Relaxed structures: NbSn2S6

In NbSn2S6, a fraction x of the S atoms was replaced by Se. Every composition used one cell of 9 atoms with 6 of these sites, and the atoms and the lattice relaxed.

NbSn2S6 (C2/m), relaxed in r2SCAN+D3(BJ)-ATM:
{"group": "C2/m", "cell": {"a": 13.43, "b": 3.56, "c": 8.712, "beta": 103.59}, "sites": [["Nb", "2c", 0, 0, 0.5], ["S", "4i", 0.0278, 0, 0.7902], ["S", "4i", 0.1339, 0.5, 0.5238], ["S", "4i", 0.1913, 0.5, 0.1365], ["Sn", "4i", 0.1705, 0.5, 0.8311]]}

NbSn2Se2S4 (C2/m), relaxed in rVV10:
{"group": "C2/m", "cell": {"a": 13.47, "b": 3.672, "c": 8.925, "beta": 101.09}, "sites": [["Nb", "2c", 0, 0, 0.5], ["S", "4i", 0.1317, 0.5, 0.5251], ["S", "4i", 0.1925, 0.5, 0.1422], ["Se", "4i", 0.0122, 0, 0.7975], ["Sn", "4i", 0.1692, 0.5, 0.834]]}

NbSn2Se2S4 (C2/m), relaxed in r2SCAN+D3(BJ)-ATM:
{"group": "C2/m", "cell": {"a": 13.707, "b": 3.602, "c": 8.887, "beta": 103.81}, "sites": [["Nb", "2c", 0, 0, 0.5], ["S", "4i", 0.1306, 0.5, 0.5309], ["S", "4i", 0.1967, 0.5, 0.1378], ["Se", "4i", 0.0187, 0, 0.7974], ["Sn", "4i", 0.1692, 0.5, 0.8342]]}

NbSn2Se2S4 (C2/m), relaxed in HSE06+D3(BJ):
{"group": "C2/m", "cell": {"a": 13.192, "b": 3.545, "c": 8.628, "beta": 101.9}, "sites": [["Nb", "2c", 0, 0, 0.5], ["S", "4i", 0.1349, 0.5, 0.5256], ["S", "4i", 0.1925, 0.5, 0.1405], ["Se", "4i", 0.0157, 0, 0.801], ["Sn", "4i", 0.1701, 0.5, 0.8319]]}

NbSn2Se3S3 (Cm), relaxed in rVV10:
{"group": "Cm", "cell": {"a": 13.541, "b": 3.744, "c": 9.147, "beta": 103.22}, "sites": [["Nb", "2a", 0.4804, 0.5, 0.5165], ["S", "2a", 0.0304, 0, 0.7815], ["S", "2a", 0.3574, 0, 0.4804], ["S", "2a", 0.4744, 0.5, 0.2341], ["Se", "2a", 0.1277, 0.5, 0.5094], ["Se", "2a", 0.1821, 0.5, 0.1298], ["Se", "2a", 0.3326, 0, 0.8637], ["Sn", "2a", 0.1817, 0.5, 0.819], ["Sn", "2a", 0.3333, 0, 0.1656]]}

NbSn2Se3S3 (Cm), relaxed in r2SCAN+D3(BJ)-ATM:
{"group": "Cm", "cell": {"a": 13.726, "b": 3.659, "c": 9.056, "beta": 104.92}, "sites": [["Nb", "2a", 0.484, 0.5, 0.5141], ["S", "2a", 0.0342, 0, 0.7844], ["S", "2a", 0.3595, 0, 0.4724], ["S", "2a", 0.4712, 0.5, 0.2296], ["Se", "2a", 0.1271, 0.5, 0.5152], ["Se", "2a", 0.188, 0.5, 0.1304], ["Se", "2a", 0.324, 0, 0.8639], ["Sn", "2a", 0.1778, 0.5, 0.8229], ["Sn", "2a", 0.3342, 0, 0.1671]]}

NbSn2Se3S3 (Cm), relaxed in HSE06+D3(BJ):
{"group": "Cm", "cell": {"a": 13.207, "b": 3.596, "c": 8.768, "beta": 102.83}, "sites": [["Nb", "2a", 0.4866, 0.5, 0.5119], ["S", "2a", 0.0306, 0, 0.7888], ["S", "2a", 0.3571, 0, 0.4768], ["S", "2a", 0.4736, 0.5, 0.2233], ["Se", "2a", 0.1332, 0.5, 0.5113], ["Se", "2a", 0.183, 0.5, 0.1359], ["Se", "2a", 0.3264, 0, 0.86], ["Sn", "2a", 0.1766, 0.5, 0.8238], ["Sn", "2a", 0.333, 0, 0.1682]]}

NbSn2Se5S (Cm), relaxed in rVV10:
{"group": "Cm", "cell": {"a": 13.924, "b": 3.774, "c": 9.155, "beta": 101.84}, "sites": [["Nb", "2a", 0.0185, 0, 0.4851], ["S", "2a", 0.1347, 0.5, 0.5198], ["Se", "2a", 0.0154, 0, 0.78], ["Se", "2a", 0.179, 0.5, 0.1486], ["Se", "2a", 0.3078, 0, 0.8578], ["Se", "2a", 0.3749, 0, 0.4856], ["Se", "2a", 0.481, 0.5, 0.2024], ["Sn", "2a", 0.1638, 0.5, 0.8438], ["Sn", "2a", 0.325, 0, 0.1768]]}

NbSn2Se5S (Cm), relaxed in r2SCAN+D3(BJ)-ATM:
{"group": "Cm", "cell": {"a": 14.14, "b": 3.696, "c": 9.066, "beta": 104.14}, "sites": [["Nb", "2a", 0.0168, 0, 0.4856], ["S", "2a", 0.1348, 0.5, 0.5296], ["Se", "2a", 0.0203, 0, 0.7817], ["Se", "2a", 0.1848, 0.5, 0.1456], ["Se", "2a", 0.303, 0, 0.8615], ["Se", "2a", 0.3776, 0, 0.4811], ["Se", "2a", 0.474, 0.5, 0.2011], ["Sn", "2a", 0.1634, 0.5, 0.8397], ["Sn", "2a", 0.3252, 0, 0.1741]]}

NbSn2Se5S (Cm), relaxed in HSE06+D3(BJ):
{"group": "Cm", "cell": {"a": 13.52, "b": 3.64, "c": 8.8, "beta": 101.98}, "sites": [["Nb", "2a", 0.0152, 0, 0.4877], ["S", "2a", 0.1377, 0.5, 0.5251], ["Se", "2a", 0.0171, 0, 0.7871], ["Se", "2a", 0.1812, 0.5, 0.1479], ["Se", "2a", 0.3085, 0, 0.857], ["Se", "2a", 0.3712, 0, 0.4848], ["Se", "2a", 0.4786, 0.5, 0.1983], ["Sn", "2a", 0.1645, 0.5, 0.8384], ["Sn", "2a", 0.326, 0, 0.1737]]}

NbSn2Se6 (C2/m), relaxed in r2SCAN+D3(BJ):
{"group": "C2/m", "cell": {"a": 13.974, "b": 3.699, "c": 9.09, "beta": 103.4}, "sites": [["Nb", "2c", 0, 0, 0.5], ["Se", "4i", 0.0235, 0, 0.7917], ["Se", "4i", 0.136, 0.5, 0.5204], ["Se", "4i", 0.1883, 0.5, 0.1395], ["Sn", "4i", 0.1701, 0.5, 0.8318]]}

NbSn2Se6 (C2/m), relaxed in rVV10:
{"group": "C2/m", "cell": {"a": 13.768, "b": 3.793, "c": 9.178, "beta": 100.74}, "sites": [["Nb", "2c", 0, 0, 0.5], ["Se", "4i", 0.0174, 0, 0.79], ["Se", "4i", 0.1373, 0.5, 0.5147], ["Se", "4i", 0.1827, 0.5, 0.143], ["Sn", "4i", 0.1705, 0.5, 0.8323]]}

NbSn2Se6 (C2/m), relaxed in r2SCAN+D3(BJ)-ATM:
{"group": "C2/m", "cell": {"a": 14.05, "b": 3.705, "c": 9.131, "beta": 103.74}, "sites": [["Nb", "2c", 0, 0, 0.5], ["Se", "4i", 0.024, 0, 0.7906], ["Se", "4i", 0.1353, 0.5, 0.521], ["Se", "4i", 0.1888, 0.5, 0.1386], ["Sn", "4i", 0.1702, 0.5, 0.8318]]}

NbSn2Se6 (C2/m), relaxed in HSE06+D3(BJ):
{"group": "C2/m", "cell": {"a": 13.515, "b": 3.636, "c": 8.844, "beta": 101.79}, "sites": [["Nb", "2c", 0, 0, 0.5], ["Se", "4i", 0.0203, 0, 0.7953], ["Se", "4i", 0.1398, 0.5, 0.5162], ["Se", "4i", 0.1848, 0.5, 0.1425], ["Sn", "4i", 0.1703, 0.5, 0.8308]]}
